Computed properties of AgInPCl (P-6m2)

AgInPCl was modelled from LiAlPCl (P3m1; itself made from ZnS by substitution) by replacing Al by In, then replacing Li by Ag.

We optimised the atoms and lattice with plane-wave PBE in VASP, keeping the symmetry. For comparison we relaxed it with the machine-learned potential SevenNet-0.

Computing times, on virtual CPUs of a shared server
Method | k-points | One run
PBE (VASP) | 8×8×7 | not given
SCAN (GPAW) | 8×8×7 | 2 min on 4 CPUs
SevenNet-0 | n/a | under 1 s on 1 CPU
One run is the wall time to compute the 4-atom cell from scratch, at fixed geometry with those k-points, plus any analysis of its bands, orbitals and charges, which differs between methods.

The cell's proportions changed by 23% as it relaxed. A machine-learned potential finds that this structure, once disturbed, distorts and gains at least 145 meV per atom. The density of states is a broadened average over interpolated bands, and can be 20% or more from the value at the Fermi level itself. The formation energy's elemental references include orthorhombic P. The Fermi velocity is from interpolated bands, which at times puts it 10 to 20% too low.

data_AgInPCl
_symmetry_space_group_name_H-M 'P-6m2'
_symmetry_Int_Tables_number 187
_cell_length_a 4.669
_cell_length_b 4.669
_cell_length_c 5.621
_cell_angle_alpha 90
_cell_angle_beta 90
_cell_angle_gamma 120
loop_
_atom_site_label
_atom_site_fract_x
_atom_site_fract_y
_atom_site_fract_z
Ag1 0.3333 0.6667 0.5
In1 0.6667 0.3333 0
P1 0.6667 0.3333 0.5
Cl1 0.3333 0.6667 0

At 0 K, SevenNet-0 finds it unstable, with imaginary vibration at the zone centre (down to 46i cm⁻¹).

Property | Method and value
Formation energy (eV/atom) | PBE gives 0.004, SevenNet-0 gives −0.031
Volume per atom (Å³) | PBE gives 26.53, SevenNet-0 gives 26.53
Density of states at E_F (states/eV per atom) | PBE gives 0.51
Mean Fermi velocity (10⁵ m/s) | PBE gives 5.3

It has no band gap in PBE.